Relaxed structures: TiFe3O6

Biaxial strain was applied to TiFe3O6 in the (0001) plane. Positive strain is tensile. The atoms and the rest of the lattice relaxed, so that the only stress is the imposed one.

TiFe3O6 (R3), -1% biaxial strain in the (0001) plane, spin-polarized, relaxed in PBE (GPAW):
{"group": "R3", "cell": {"a": 5.012, "c": 14.156}, "sites": [["Fe", "3a", 0, 0, 0.3509], ["Fe", "3a", 0, 0, 0.6464], ["Fe", "3a", 0, 0, 0.8552], ["O", "9b", 0.012, 0.3186, 0.7519], ["O", "9b", 0.0273, 0.6681, 0.9151], ["Ti", "3a", 0, 0, 0.1465]]}

TiFe3O6 (R3), +1% biaxial strain in the (0001) plane, spin-polarized, relaxed in PBE (GPAW):
{"group": "R3", "cell": {"a": 5.113, "c": 13.888}, "sites": [["Fe", "3a", 0, 0, 0.1435], ["Fe", "3a", 0, 0, 0.3559], ["Fe", "3a", 0, 0, 0.6472], ["O", "9b", 0.0018, 0.6954, 0.7515], ["O", "9b", 0.028, 0.3472, 0.9148], ["Ti", "3a", 0, 0, 0.8544]]}

TiFe3O6 (R3), +2% biaxial strain in the (0001) plane, spin-polarized, relaxed in PBE (GPAW):
{"group": "R3", "cell": {"a": 5.164, "c": 13.755}, "sites": [["Fe", "3a", 0, 0, 0.143], ["Fe", "3a", 0, 0, 0.3571], ["Fe", "3a", 0, 0, 0.6464], ["O", "9b", 0.0019, 0.6958, 0.7514], ["O", "9b", 0.0284, 0.3466, 0.9148], ["Ti", "3a", 0, 0, 0.8548]]}

TiFe3O6 (R3), +2% biaxial strain in the (0001) plane, other dimensions held, spin-polarized, relaxed in PBE (GPAW) (doubtful):
{"group": "R3", "cell": {"a": 5.164, "c": 14.022}, "sites": [["Fe", "3a", 0, 0, 0.1429], ["Fe", "3a", 0, 0, 0.3565], ["Fe", "3a", 0, 0, 0.6476], ["O", "9b", 0.002, 0.6957, 0.7514], ["O", "9b", 0.0279, 0.3454, 0.9146], ["Ti", "3a", 0, 0, 0.855]]}
